Relaxed structures: HfZr2Rh6Ga3

Hydrostatic pressure was applied to HfZr2Rh6Ga3. The atoms and the lattice relaxed at each pressure.

HfZr2Rh6Ga3 (Immm), relaxed in optPBE-vdW (VASP):
{"group": "Immm", "cell": {"a": 4.249, "b": 7.038, "c": 12.736}, "sites": [["Ga", "2b", 0, 0.5, 0.5], ["Ga", "4j", 0, 0.5, 0.1672], ["Hf", "2c", 0, 0, 0.5], ["Rh", "4g", 0, 0.2541, 0], ["Rh", "8l", 0, 0.2482, 0.3338], ["Zr", "4i", 0, 0, 0.1659]]}

HfZr2Rh6Ga3 (Immm), relaxed in r2SCAN+D3(BJ)+SOC (our DFT code):
{"group": "Immm", "cell": {"a": 4.198, "b": 6.914, "c": 12.587}, "sites": [["Ga", "2b", 0, 0.5, 0.5], ["Ga", "4j", 0, 0.5, 0.1669], ["Hf", "2c", 0, 0, 0.5], ["Rh", "4g", 0, 0.2537, 0], ["Rh", "8l", 0, 0.2483, 0.3338], ["Zr", "4i", 0, 0, 0.1659]]}

HfZr2Rh6Ga3 (Immm), relaxed in HSE06 (our DFT code):
{"group": "Immm", "cell": {"a": 4.215, "b": 6.911, "c": 12.645}, "sites": [["Ga", "2b", 0, 0.5, 0.5], ["Ga", "4j", 0, 0.5, 0.167], ["Hf", "2c", 0, 0, 0.5], ["Rh", "4g", 0, 0.2524, 0], ["Rh", "8l", 0, 0.2489, 0.3336], ["Zr", "4i", 0, 0, 0.1662]]}

HfZr2Rh6Ga3 (Immm), at 2.5 GPa, relaxed in r2SCAN (our DFT code):
{"group": "Immm", "cell": {"a": 4.2, "b": 6.921, "c": 12.592}, "sites": [["Ga", "2b", 0, 0.5, 0.5], ["Ga", "4j", 0, 0.5, 0.1668], ["Hf", "2c", 0, 0, 0.5], ["Rh", "4g", 0, 0.2535, 0], ["Rh", "8l", 0, 0.2485, 0.3337], ["Zr", "4i", 0, 0, 0.166]]}

HfZr2Rh6Ga3 (Immm), at 2.5 GPa, relaxed in PBEsol (our DFT code):
{"group": "Immm", "cell": {"a": 4.169, "b": 6.919, "c": 12.488}, "sites": [["Ga", "2b", 0, 0.5, 0.5], ["Ga", "4j", 0, 0.5, 0.1669], ["Hf", "2c", 0, 0, 0.5], ["Rh", "4g", 0, 0.253, 0], ["Rh", "8l", 0, 0.2488, 0.3336], ["Zr", "4i", 0, 0, 0.1661]]}

HfZr2Rh6Ga3 (Immm), at 2.5 GPa, relaxed in HSE06 (our DFT code):
{"group": "Immm", "cell": {"a": 4.198, "b": 6.885, "c": 12.592}, "sites": [["Ga", "2b", 0, 0.5, 0.5], ["Ga", "4j", 0, 0.5, 0.167], ["Hf", "2c", 0, 0, 0.5], ["Rh", "4g", 0, 0.2524, 0], ["Rh", "8l", 0, 0.249, 0.3336], ["Zr", "4i", 0, 0, 0.1662]]}

HfZr2Rh6Ga3 (Immm), at 5 GPa, relaxed in r2SCAN (our DFT code):
{"group": "Immm", "cell": {"a": 4.183, "b": 6.896, "c": 12.541}, "sites": [["Ga", "2b", 0, 0.5, 0.5], ["Ga", "4j", 0, 0.5, 0.1668], ["Hf", "2c", 0, 0, 0.5], ["Rh", "4g", 0, 0.2534, 0], ["Rh", "8l", 0, 0.2485, 0.3337], ["Zr", "4i", 0, 0, 0.166]]}

HfZr2Rh6Ga3 (Immm), at 5 GPa, relaxed in PBEsol (our DFT code):
{"group": "Immm", "cell": {"a": 4.153, "b": 6.895, "c": 12.438}, "sites": [["Ga", "2b", 0, 0.5, 0.5], ["Ga", "4j", 0, 0.5, 0.1669], ["Hf", "2c", 0, 0, 0.5], ["Rh", "4g", 0, 0.2529, 0], ["Rh", "8l", 0, 0.2489, 0.3336], ["Zr", "4i", 0, 0, 0.1661]]}

HfZr2Rh6Ga3 (Immm), at 5 GPa, relaxed in HSE06 (our DFT code):
{"group": "Immm", "cell": {"a": 4.181, "b": 6.862, "c": 12.542}, "sites": [["Ga", "2b", 0, 0.5, 0.5], ["Ga", "4j", 0, 0.5, 0.167], ["Hf", "2c", 0, 0, 0.5], ["Rh", "4g", 0, 0.2523, 0], ["Rh", "8l", 0, 0.249, 0.3336], ["Zr", "4i", 0, 0, 0.1662]]}

HfZr2Rh6Ga3 (Immm), at 7.5 GPa, relaxed in r2SCAN (our DFT code):
{"group": "Immm", "cell": {"a": 4.168, "b": 6.873, "c": 12.492}, "sites": [["Ga", "2b", 0, 0.5, 0.5], ["Ga", "4j", 0, 0.5, 0.1668], ["Hf", "2c", 0, 0, 0.5], ["Rh", "4g", 0, 0.2533, 0], ["Rh", "8l", 0, 0.2486, 0.3337], ["Zr", "4i", 0, 0, 0.166]]}

HfZr2Rh6Ga3 (Immm), at 7.5 GPa, relaxed in PBEsol (our DFT code):
{"group": "Immm", "cell": {"a": 4.137, "b": 6.873, "c": 12.391}, "sites": [["Ga", "2b", 0, 0.5, 0.5], ["Ga", "4j", 0, 0.5, 0.1669], ["Hf", "2c", 0, 0, 0.5], ["Rh", "4g", 0, 0.2528, 0], ["Rh", "8l", 0, 0.2489, 0.3336], ["Zr", "4i", 0, 0, 0.1661]]}

HfZr2Rh6Ga3 (Immm), at 7.5 GPa, relaxed in optPBE-vdW (VASP):
{"group": "Immm", "cell": {"a": 4.195, "b": 6.955, "c": 12.567}, "sites": [["Ga", "2b", 0, 0.5, 0.5], ["Ga", "4j", 0, 0.5, 0.1672], ["Hf", "2c", 0, 0, 0.5], ["Rh", "4g", 0, 0.2538, 0], ["Rh", "8l", 0, 0.2484, 0.3338], ["Zr", "4i", 0, 0, 0.1659]]}

HfZr2Rh6Ga3 (Immm), at 7.5 GPa, relaxed in r2SCAN+D3(BJ)+SOC (our DFT code):
{"group": "Immm", "cell": {"a": 4.15, "b": 6.844, "c": 12.438}, "sites": [["Ga", "2b", 0, 0.5, 0.5], ["Ga", "4j", 0, 0.5, 0.1669], ["Hf", "2c", 0, 0, 0.5], ["Rh", "4g", 0, 0.2534, 0], ["Rh", "8l", 0, 0.2485, 0.3337], ["Zr", "4i", 0, 0, 0.166]]}

HfZr2Rh6Ga3 (Immm), at 7.5 GPa, relaxed in HSE06 (our DFT code):
{"group": "Immm", "cell": {"a": 4.166, "b": 6.839, "c": 12.494}, "sites": [["Ga", "2b", 0, 0.5, 0.5], ["Ga", "4j", 0, 0.5, 0.1669], ["Hf", "2c", 0, 0, 0.5], ["Rh", "4g", 0, 0.2522, 0], ["Rh", "8l", 0, 0.249, 0.3336], ["Zr", "4i", 0, 0, 0.1662]]}
